Relaxed structures: ZrN

One point defect at a time was put into ZrN: N vacancy; Zr vacancy; B interstitial. The perfect cell has 32 atoms. Its lattice was held, and the atoms relaxed.

A neutral B interstitial in ZrN (Fm-3m), 32-atom cell, relaxed in PBEsol (VASP):
{"group": "R3m", "cell": {"a": 12.882, "c": 7.889}, "sites": [["B", "3a", 0, 0, 0.5031], ["N", "3a", 0, 0, 0.6881], ["N", "9b", 0.0815, 0.1631, 0.1545], ["N", "9b", 0.1679, 0.3358, 0.827], ["N", "9b", 0.1849, 0.0924, 0.8391], ["N", "18c", 0.0002, 0.2521, 0.4948], ["Zr", "3a", 0, 0, 0.9677], ["Zr", "9b", 0.0903, 0.1805, 0.6583], ["Zr", "9b", 0.1654, 0.0827, 0.3219], ["Zr", "9b", 0.167, 0.334, 0.3281], ["Zr", "18c", 0.003, 0.2523, 0.9976]]}
